Tetragonal Na4H3F from first principles

This crystal was built from K4H3F (I4/mmm) by replacing K by Na.

Our DFT code relaxed the cell in r2SCAN, with our DFT code's soft PAW datasets, plane waves to 500 eV, Gaussian smearing of 0.1 eV. That geometry also served for RPA@r2SCAN (VASP). A copy was also relaxed with the hybrid HSE06 (our DFT code) and PBEsol (our DFT code).

Computing times, on virtual CPUs of a shared AMD EPYC server
Method | k-points | One run
r2SCAN (our DFT code) | 10×10×10 | 41 s on 1 CPU
PBEsol (our DFT code) | 10×10×10 | 28 s on 1 CPU
r2SCAN+SOC (our DFT code) | 10×10×10 | 58 s on 1 CPU
HSE06 (our DFT code) | 10×10×10 | 27 s on 8 CPUs
RPA@r2SCAN (VASP) | n/a | not given
One run is the wall time to compute the 8-atom cell from scratch, at fixed geometry with those k-points, plus any analysis of its bands, orbitals and charges, which differs between methods. The RPA's time for a cell covers about twenty starts of its program, on the primitive cell and several k-meshes, which count as one run.

The RPA's numerical error is about 5 meV per atom in a crystal with a clear gap and 15 in one without, or at times three times that, so it doesn't resolve smaller differences.

Property | Method and value
Band gap (eV) | r2SCAN gives 4.61, HSE06 gives 5.08, PBEsol gives 3.79
Formation energy (eV/atom) | r2SCAN gives −0.946, HSE06 gives −0.868, PBEsol gives −0.831, RPA@r2SCAN gives −0.980
Volume per atom (Å³) | r2SCAN gives 13.25, HSE06 gives 13.44, PBEsol gives 13.34
Bulk modulus (GPa) | PBEsol gives 29
Harmonic-mean electron mass (m_e) | r2SCAN gives 0.545, HSE06 gives 0.530, PBEsol gives 0.526
Harmonic-mean hole mass (m_e) | r2SCAN gives 1.53, HSE06 gives 1.39, PBEsol gives 1.40

In r2SCAN the gap is indirect; the valence edge is mainly H s; the conduction edge is mainly Na s.

At 0 K, r2SCAN finds no imaginary vibration at the zone centre.

The crystal is tetragonal (I4/mmm). Its primitive cell in POSCAR format:
Na4H3F
1.0
-2.363 2.363 4.7467
2.363 -2.363 4.7467
2.363 2.363 -4.7467
H F Na
3 1 4
Direct
0 0 0
0.75 0.25 0.5
0.25 0.75 0.5
0.5 0.5 0
0.5 0 0.5
0 0.5 0.5
0.2563 0.2563 0
0.7437 0.7437 0